Relaxed structures: GeSi5

A uniaxial stress strained GeSi5 along [010]. Positive strain is tensile. Indices refer to the conventional cell of the ordered crystal (Pmma). On the cubic axes of the simpler crystal in which Si and Ge aren't told apart, [010] is of the type <110>. The atoms and the rest of the lattice relaxed, so that the only stress is the imposed one.

GeSi5 (Pmma), relaxed in r2SCAN (VASP):
{"group": "Pmma", "cell": {"a": 11.619, "b": 3.872, "c": 5.468}, "sites": [["Ge", "2e", 0.25, 0, 0.3729], ["Si", "2f", 0.25, 0.5, 0.1163], ["Si", "4i", 0.0816, 0, 0.6265], ["Si", "4j", 0.0824, 0.5, 0.8733]]}

GeSi5 (Pmma), relaxed in PBEsol (GPAW):
{"group": "Pmma", "cell": {"a": 11.632, "b": 3.876, "c": 5.47}, "sites": [["Ge", "2e", 0.25, 0, 0.3729], ["Si", "2f", 0.25, 0.5, 0.1154], ["Si", "4i", 0.0814, 0, 0.6267], ["Si", "4j", 0.0823, 0.5, 0.8731]]}

GeSi5 (Pmma), -0.8% uniaxial strain along [010], relaxed in r2SCAN (VASP):
{"group": "Pmma", "cell": {"a": 11.623, "b": 3.841, "c": 5.483}, "sites": [["Ge", "2e", 0.25, 0, 0.3735], ["Si", "2f", 0.25, 0.5, 0.1159], ["Si", "4i", 0.0816, 0, 0.626], ["Si", "4j", 0.0824, 0.5, 0.8738]]}

GeSi5 (Pmma), -0.8% uniaxial strain along [010], relaxed in PBE (Quantum ESPRESSO):
{"group": "Pmma", "cell": {"a": 11.702, "b": 3.866, "c": 5.518}, "sites": [["Ge", "2e", 0.25, 0, 0.3732], ["Si", "2f", 0.25, 0.5, 0.1145], ["Si", "4i", 0.0813, 0, 0.6262], ["Si", "4j", 0.0822, 0.5, 0.8735]]}

GeSi5 (Pmma), -0.8% uniaxial strain along [010], relaxed in PBEsol (GPAW):
{"group": "Pmma", "cell": {"a": 11.638, "b": 3.845, "c": 5.486}, "sites": [["Ge", "2e", 0.25, 0, 0.3735], ["Si", "2f", 0.25, 0.5, 0.1149], ["Si", "4i", 0.0814, 0, 0.6262], ["Si", "4j", 0.0823, 0.5, 0.8737]]}

GeSi5 (Pmma), -1.6% uniaxial strain along [010], relaxed in r2SCAN (VASP):
{"group": "Pmma", "cell": {"a": 11.628, "b": 3.81, "c": 5.498}, "sites": [["Ge", "2e", 0.25, 0, 0.3741], ["Si", "2f", 0.25, 0.5, 0.1154], ["Si", "4i", 0.0816, 0, 0.6254], ["Si", "4j", 0.0824, 0.5, 0.8744]]}

GeSi5 (Pmma), -1.6% uniaxial strain along [010], relaxed in PBE (Quantum ESPRESSO):
{"group": "Pmma", "cell": {"a": 11.707, "b": 3.835, "c": 5.533}, "sites": [["Ge", "2e", 0.25, 0, 0.3739], ["Si", "2f", 0.25, 0.5, 0.114], ["Si", "4i", 0.0813, 0, 0.6257], ["Si", "4j", 0.0822, 0.5, 0.8741]]}

GeSi5 (Pmma), -1.6% uniaxial strain along [010], relaxed in PBEsol (GPAW):
{"group": "Pmma", "cell": {"a": 11.644, "b": 3.814, "c": 5.502}, "sites": [["Ge", "2e", 0.25, 0, 0.3742], ["Si", "2f", 0.25, 0.5, 0.1144], ["Si", "4i", 0.0814, 0, 0.6256], ["Si", "4j", 0.0823, 0.5, 0.8743]]}

GeSi5 (Pmma), -2.4% uniaxial strain along [010], relaxed in r2SCAN (VASP):
{"group": "Pmma", "cell": {"a": 11.633, "b": 3.779, "c": 5.512}, "sites": [["Ge", "2e", 0.25, 0, 0.3747], ["Si", "2f", 0.25, 0.5, 0.115], ["Si", "4i", 0.0816, 0, 0.6249], ["Si", "4j", 0.0824, 0.5, 0.8749]]}

GeSi5 (Pmma), -2.4% uniaxial strain along [010], relaxed in PBE (Quantum ESPRESSO):
{"group": "Pmma", "cell": {"a": 11.712, "b": 3.804, "c": 5.548}, "sites": [["Ge", "2e", 0.25, 0, 0.3745], ["Si", "2f", 0.25, 0.5, 0.1136], ["Si", "4i", 0.0813, 0, 0.6251], ["Si", "4j", 0.0823, 0.5, 0.8747]]}

GeSi5 (Pmma), -2.4% uniaxial strain along [010], relaxed in PBEsol (GPAW):
{"group": "Pmma", "cell": {"a": 11.65, "b": 3.783, "c": 5.518}, "sites": [["Ge", "2e", 0.25, 0, 0.3749], ["Si", "2f", 0.25, 0.5, 0.1139], ["Si", "4i", 0.0814, 0, 0.625], ["Si", "4j", 0.0823, 0.5, 0.8749]]}

GeSi5 (Pmma), -2.4% uniaxial strain along [010], other dimensions held, relaxed in r2SCAN (VASP):
{"group": "Pmma", "cell": {"a": 11.619, "b": 3.779, "c": 5.468}, "sites": [["Ge", "2e", 0.25, 0, 0.3747], ["Si", "2f", 0.25, 0.5, 0.115], ["Si", "4i", 0.0816, 0, 0.6249], ["Si", "4j", 0.0824, 0.5, 0.8749]]}

GeSi5 (Pmma), -2.4% uniaxial strain along [010], other dimensions held, relaxed in PBE (Quantum ESPRESSO):
{"group": "Pmma", "cell": {"a": 11.698, "b": 3.804, "c": 5.503}, "sites": [["Ge", "2e", 0.25, 0, 0.3745], ["Si", "2f", 0.25, 0.5, 0.1136], ["Si", "4i", 0.0814, 0, 0.6252], ["Si", "4j", 0.0823, 0.5, 0.8747]]}

GeSi5 (Pmma), -2.4% uniaxial strain along [010], other dimensions held, relaxed in PBEsol (GPAW):
{"group": "Pmma", "cell": {"a": 11.632, "b": 3.783, "c": 5.47}, "sites": [["Ge", "2e", 0.25, 0, 0.3749], ["Si", "2f", 0.25, 0.5, 0.114], ["Si", "4i", 0.0814, 0, 0.6251], ["Si", "4j", 0.0823, 0.5, 0.8749]]}
